Relaxed structures: Mn2Al2PbSi

In Mn2Al2PbSi, the spins of the Mn atoms were started parallel, alternating in sign from one plane of Mn to the next, or absent. The atoms, the lattice and the sizes of the moments relaxed in each state.

Mn2Al2PbSi (P4mm), spins ferromagnetic, relaxed in LDA (VASP):
{"group": "P4mm", "cell": {"a": 3.966, "c": 5.867}, "sites": [["Al", "1a", 0, 0, 0.7312], ["Al", "1b", 0.5, 0.5, 0.2633], ["Mn", "2c", 0, 0.5, 0.019], ["Pb", "1b", 0.5, 0.5, 0.7075], ["Si", "1a", 0, 0, 0.26]]}

Mn2Al2PbSi (P4mm), spins alternating (001) planes, relaxed in LDA (VASP):
{"group": "P4mm", "cell": {"a": 3.966, "c": 5.868}, "sites": [["Al", "1a", 0, 0, 0.7308], ["Al", "1b", 0.5, 0.5, 0.2633], ["Mn", "2c", 0, 0.5, 0.019], ["Pb", "1b", 0.5, 0.5, 0.7072], ["Si", "1a", 0, 0, 0.2606]]}

Mn2Al2PbSi (P4mm), spins alternating (100) planes, relaxed in LDA (VASP):
{"group": "P4mm", "cell": {"a": 4.02, "c": 5.732}, "sites": [["Al", "1a", 0, 0, 0.7486], ["Al", "1b", 0.5, 0.5, 0.2568], ["Mn", "2c", 0, 0.5, 0.0203], ["Pb", "1b", 0.5, 0.5, 0.7111], ["Si", "1a", 0, 0, 0.243]]}

Mn2Al2PbSi (started in P4mm), spins alternating (110) planes, relaxed in LDA (VASP):
{"group": "Pma2", "cell": {"a": 5.57, "b": 5.746, "c": 5.784}, "sites": [["Al", "2c", 0.25, 0.25, 0.2604], ["Al", "2c", 0.25, 0.75, 0.7405], ["Mn", "2a", 0, 0, 0.9803], ["Mn", "2b", 0, 0.5, 0.9803], ["Pb", "2c", 0.25, 0.75, 0.2903], ["Si", "2c", 0.25, 0.2498, 0.7482]]}

Mn2Al2PbSi (P4mm), no spin, relaxed in LDA (VASP):
{"group": "P4mm", "cell": {"a": 4.019, "c": 5.734}, "sites": [["Al", "1a", 0, 0, 0.7488], ["Al", "1b", 0.5, 0.5, 0.2569], ["Mn", "2c", 0, 0.5, 0.0203], ["Pb", "1b", 0.5, 0.5, 0.7112], ["Si", "1a", 0, 0, 0.2427]]}
